Monoclinic Ba4ZrSnO8 from first principles

The starting structure is that of Ba2SnO4 (I4/mmm), with half of the Sn replaced by Zr in one ordered arrangement.

We optimised the atoms and lattice with plane-wave LDA in VASP, keeping the symmetry. We then ran the hybrid HSE06@PBE (GPAW) and r2SCAN (GPAW) on the result. For comparison we relaxed it with the machine-learned potential SevenNet-0.

Computing times, on virtual CPUs of a shared server
Method | k-points | One run
LDA (VASP) | 7×7×3 | not given
r2SCAN (GPAW) | 7×7×3 | 17 min on 8 CPUs
HSE06@PBE (GPAW) | 4×4×2 | 9.8 min on 8 CPUs
SevenNet-0 | n/a | under 1 s on 1 CPU
One run is the wall time to compute the 14-atom cell from scratch, at fixed geometry with those k-points, plus any analysis of its bands, orbitals and charges, which differs between methods.

The crystal is monoclinic (C2/m). Its primitive cell in POSCAR format:
Ba4ZrSnO8
1.0
6.9493 -2.0703 0.0071
6.9493 2.0703 0.0071
-2.449 0 7.8596
O Zr Sn Ba
8 1 1 4
Direct
0.8438 0.8438 0.4232
0.1579 0.1579 0.0807
0.5 0.5 0
0.9995 0.9995 0.2505
0.8421 0.8421 0.9193
0.1562 0.1562 0.5768
0.5 0.5 0.5
0.0005 0.0005 0.7495
0 0 0
0 0 0.5
0.6471 0.6471 0.3245
0.3537 0.3537 0.1779
0.6463 0.6463 0.8221
0.3529 0.3529 0.6755

Zr has 6 O at 2.06 to 2.10 Å; Sn has 6 O at 2.05 to 2.07 Å.

Band gap (eV): LDA gives 3.35, HSE06@PBE gives 5.08, r2SCAN gives 3.94
Formation energy (eV/atom): LDA gives −3.103, SevenNet-0 gives −2.745
Volume per atom (Å³): LDA gives 16.16, SevenNet-0 gives 17.31
Bulk modulus (GPa): SevenNet-0 gives 98
Harmonic-mean electron mass (m_e): LDA gives 0.494

In LDA the gap is indirect; the valence edge is mainly O p; the conduction edge is mainly Ba d.

At 0 K, SevenNet-0 finds no imaginary vibration at the zone centre.